Tetragonal Cs2SnBrI5 from first principles

The starting structure is that of Cs2SnI6 (Fm-3m), with 1/6 of the I replaced by Br in one ordered arrangement.

Our DFT code relaxed the cell in LDA, with our DFT code's soft PAW datasets, plane waves to 420 eV, Gaussian smearing of 0.1 eV. A copy was also relaxed with the machine-learned potential PET-OMAD-S, r2SCAN+D3(BJ)-ATM (our DFT code) and PBE (VASP).

Computing times, on virtual CPUs of a shared Intel Xeon (Granite Rapids) server
Method | k-points | One run
LDA (our DFT code) | 6×6×6 | 4.2 min on 1 CPU
PBE (VASP) | 6×6×6 | not given
r2SCAN+D3(BJ)-ATM (our DFT code) | 6×6×6 | 2.2 min on 2 CPUs
PET-OMAD-S | n/a | under 1 s on 1 CPU
One run is the wall time to compute the 9-atom cell from scratch, at fixed geometry with those k-points, plus any analysis of its bands, orbitals and charges, which differs between methods.

Spin-orbit coupling is left out of the properties listed below, though the crystal holds I. The formation energy's elemental references include the Br2 molecule and the I2 molecule.

The crystal is tetragonal (I4mm). Its primitive cell in extended XYZ format, in Å:
9
Lattice="-3.9626 3.9626 5.5587 3.9626 -3.9626 5.5587 3.9626 3.9626 -5.5587" pbc="T T T"
Br 0 0 8.453
Sn 0 0 11.083
I -1.954 1.954 5.537
I 1.954 -1.954 5.537
I 0 0 2.812
I 2.008 2.008 -0.022
I 1.954 1.954 5.537
Cs 3.963 0 2.766
Cs 0 3.963 2.766

Sn has 1 Br at 2.63 and 5 I at 2.84 to 2.85 Å.

At 0 K, LDA finds a vibration that is very soft or unstable.

Property | LDA | PET-OMAD-S | r2SCAN+D3(BJ)-ATM | PBE
Band gap (eV) | 0.00 | n/a | 0.46 | 0.35
Formation energy (eV/atom) | −1.321 | −1.128 | −1.370 | −1.103
Volume per atom (Å³) | 38.79 | 41.73 | 43.31 | 47.28
Harmonic-mean electron mass (m_e) | n/a | n/a | 0.244 | 0.278
Highest TO phonon at Γ (cm⁻¹) | 185 | 182 | n/a | n/a

It has no band gap in LDA.

The measured band gap is 1.375 eV (Lee et al., 2017; on samples of about this composition whose sites are disordered), while LDA gives 0.00 eV.